Relaxed structures: ZrSSe

Sheets with different numbers of (0001) layers were taken from layered ZrSSe, stacked as in the bulk. Indices refer to the conventional cell of the ordered crystal (R3m). Each sheet stands free in vacuum, and its atoms and in-plane lattice relaxed.

ZrSSe (R3m), relaxed in PBE+D3(BJ) (VASP):
{"group": "R3m", "cell": {"a": 3.595, "c": 18.429}, "sites": [["S", "3a", 0, 0, 0.7529], ["Se", "3a", 0, 0, 0.5762], ["Zr", "3a", 0, 0, 0.0049]]}

ZrSSe (R3m), relaxed in LDA (CP2K):
{"group": "R3m", "cell": {"a": 3.555, "c": 18.2}, "sites": [["S", "3a", 0, 0, 0.2469], ["Se", "3a", 0, 0, 0.424], ["Zr", "3a", 0, 0, 0.9951]]}

A sheet of ZrSSe (R3m), 1 layer, relaxed in PBE+D3(BJ) (VASP):
3
Lattice="3.6028 0 0 -1.8014 3.1201 0 0 0 16.2564" pbc="T T F"
Se 0 2.08 6.498
Zr 0 0 8.255
S 0 2.08 9.762

A sheet of ZrSSe (R3m), 1 layer, relaxed in LDA (CP2K):
3
Lattice="3.5504 0 0 -1.7752 3.0748 0 0 0 16.2564" pbc="T T F"
Se 0 2.05 6.514
Zr 0 0 8.255
S 0 2.05 9.746

A sheet of ZrSSe (R3m), 2 layers, relaxed in PBE+D3(BJ) (VASP):
6
Lattice="3.5987 0 0 -1.7993 3.1166 0 0 0 22.3995" pbc="T T F"
Se 0 2.078 6.476
Zr 0 0 8.234
S 0 2.078 9.74
Se 1.799 1.039 12.664
Zr 0 2.078 14.418
S 1.799 1.039 15.926

A sheet of ZrSSe (R3m), 2 layers, relaxed in LDA (CP2K):
6
Lattice="3.5521 0 0 -1.776 3.0762 0 0 0 22.3995" pbc="T T F"
Se 0 2.051 6.534
Zr 0 0 8.272
S 0 2.051 9.767
Se 1.776 1.025 12.639
Zr 0 2.051 14.38
S 1.776 1.025 15.867

A sheet of ZrSSe (R3m), 3 layers, relaxed in PBE+D3(BJ) (VASP):
9
Lattice="3.5972 0 0 -1.7986 3.1152 0 0 0 28.5426" pbc="T T F"
Se 0 2.077 6.465
Zr 0 0 8.223
S 0 2.077 9.73
Se 1.799 1.038 12.644
Zr 0 2.077 14.398
S 1.799 1.038 15.902
Se 0 0 18.817
Zr 1.799 1.038 20.571
S 0 0 22.079

A sheet of ZrSSe (R3m), 3 layers, relaxed in LDA (CP2K):
9
Lattice="3.5533 0 0 -1.7766 3.0772 0 0 0 28.5426" pbc="T T F"
Se 0 2.051 6.566
Zr 0 0 8.303
S 0 2.051 9.797
Se 1.777 1.026 12.659
Zr 0 2.051 14.4
S 1.777 1.026 15.886
Se 0 0 18.75
Zr 1.777 1.026 20.492
S 0 0 21.976
